Relaxed structures: RhSbS

Superlattices of RhSbS and RhBiS were built with (001) interfaces. Each has n planes of Sb and then n of Bi, and n was varied. Each stands free: its atoms and lattice relaxed, so the two kinds of layer share one in-plane lattice. The two pure crystals are given unstrained, in the same structure.

RhSbS (P213), relaxed in HSE06 (VASP):
{"group": "P2_13", "cell": {"a": 6.018}, "sites": [["Rh", "4a", 0.2377, 0.7377, 0.7623], ["S", "4a", 0.1328, 0.3672, 0.6328], ["Sb", "4a", 0.1293, 0.8707, 0.3707]]}

RhSbS (P213), relaxed in PBEsol (GPAW):
{"group": "P2_13", "cell": {"a": 6.015}, "sites": [["Rh", "4a", 0.2361, 0.7361, 0.7639], ["S", "4a", 0.1319, 0.3681, 0.6319], ["Sb", "4a", 0.1278, 0.8722, 0.3722]]}

Rh2BiSbS2 (P21), 2 + 2 superlattice, relaxed in PBEsol (GPAW):
{"group": "P2_1", "cell": {"a": 6.075, "b": 6.074, "c": 6.078, "beta": 90.86}, "sites": [["Bi", "2a", 0.1291, 0.3763, 0.3775], ["Rh", "2a", 0.0131, 0.7691, 0.2249], ["Rh", "2a", 0.4764, 0.7325, 0.7381], ["S", "2a", 0.1193, 0.6296, 0.8727], ["S", "2a", 0.3821, 0.867, 0.364], ["Sb", "2a", 0.3781, 0.1255, 0.874]]}

Rh2BiSbS2 (P21), 2 + 2 superlattice, relaxed in r2SCAN (VASP):
{"group": "P2_1", "cell": {"a": 6.126, "b": 6.125, "c": 6.132, "beta": 90.7}, "sites": [["Bi", "2a", 0.1279, 0.3752, 0.3759], ["Rh", "2a", 0.0095, 0.7663, 0.2268], ["Rh", "2a", 0.4787, 0.7354, 0.742], ["S", "2a", 0.1184, 0.6299, 0.8722], ["S", "2a", 0.3825, 0.866, 0.3633], ["Sb", "2a", 0.3797, 0.1272, 0.8728]]}

Rh2BiSbS2 (P21), 4 + 4 superlattice, relaxed in HSE06 (VASP):
{"group": "P2_1", "cell": {"a": 6.076, "b": 6.077, "c": 12.157, "beta": 90.0}, "sites": [["Bi", "2a", 0.127, 0.8737, 0.4376], ["Bi", "2a", 0.3724, 0.6233, 0.6896], ["Rh", "2a", 0.0111, 0.2642, 0.8694], ["Rh", "2a", 0.0224, 0.2693, 0.3638], ["Rh", "2a", 0.4806, 0.2246, 0.6197], ["Rh", "2a", 0.486, 0.2418, 0.1139], ["S", "2a", 0.1157, 0.1287, 0.6871], ["S", "2a", 0.1189, 0.137, 0.1805], ["S", "2a", 0.3825, 0.3656, 0.4352], ["S", "2a", 0.3825, 0.369, 0.9323], ["Sb", "2a", 0.1215, 0.8747, 0.9367], ["Sb", "2a", 0.3796, 0.6283, 0.1845]]}

Rh2BiSbS2 (P21), 4 + 4 superlattice, relaxed in PBEsol (GPAW):
{"group": "P2_1", "cell": {"a": 6.073, "b": 6.074, "c": 12.152, "beta": 90.01}, "sites": [["Bi", "2a", 0.1277, 0.874, 0.4381], ["Bi", "2a", 0.3713, 0.6218, 0.6901], ["Rh", "2a", 0.0128, 0.2666, 0.8686], ["Rh", "2a", 0.0245, 0.2705, 0.3629], ["Rh", "2a", 0.4786, 0.2224, 0.6187], ["Rh", "2a", 0.4843, 0.2406, 0.1131], ["S", "2a", 0.117, 0.127, 0.6879], ["S", "2a", 0.1202, 0.1361, 0.1809], ["S", "2a", 0.3813, 0.3662, 0.436], ["S", "2a", 0.3814, 0.3708, 0.9328], ["Sb", "2a", 0.1232, 0.8767, 0.9374], ["Sb", "2a", 0.378, 0.6273, 0.1852]]}

Rh2BiSbS2 (P21), 4 + 4 superlattice, relaxed in r2SCAN (VASP):
{"group": "P2_1", "cell": {"a": 6.125, "b": 6.128, "c": 12.257, "beta": 90.0}, "sites": [["Bi", "2a", 0.1272, 0.8738, 0.4375], ["Bi", "2a", 0.3722, 0.6232, 0.6897], ["Rh", "2a", 0.01, 0.2629, 0.8699], ["Rh", "2a", 0.0219, 0.2688, 0.3642], ["Rh", "2a", 0.4812, 0.2248, 0.6203], ["Rh", "2a", 0.4871, 0.2434, 0.1142], ["S", "2a", 0.1161, 0.128, 0.6872], ["S", "2a", 0.1193, 0.1368, 0.1808], ["S", "2a", 0.3819, 0.3659, 0.4354], ["S", "2a", 0.3822, 0.3695, 0.9325], ["Sb", "2a", 0.1215, 0.8746, 0.9368], ["Sb", "2a", 0.3797, 0.6282, 0.1844]]}

RhBiS (P213), relaxed in HSE06 (VASP):
{"group": "P2_13", "cell": {"a": 6.135}, "sites": [["Bi", "4a", 0.1225, 0.8775, 0.3775], ["Rh", "4a", 0.2287, 0.7287, 0.7713], ["S", "4a", 0.1322, 0.3678, 0.6322]]}

RhBiS (P213), relaxed in PBEsol (GPAW):
{"group": "P2_13", "cell": {"a": 6.132}, "sites": [["Bi", "4a", 0.1211, 0.8789, 0.3789], ["Rh", "4a", 0.2264, 0.7264, 0.7736], ["S", "4a", 0.1309, 0.3691, 0.6309]]}
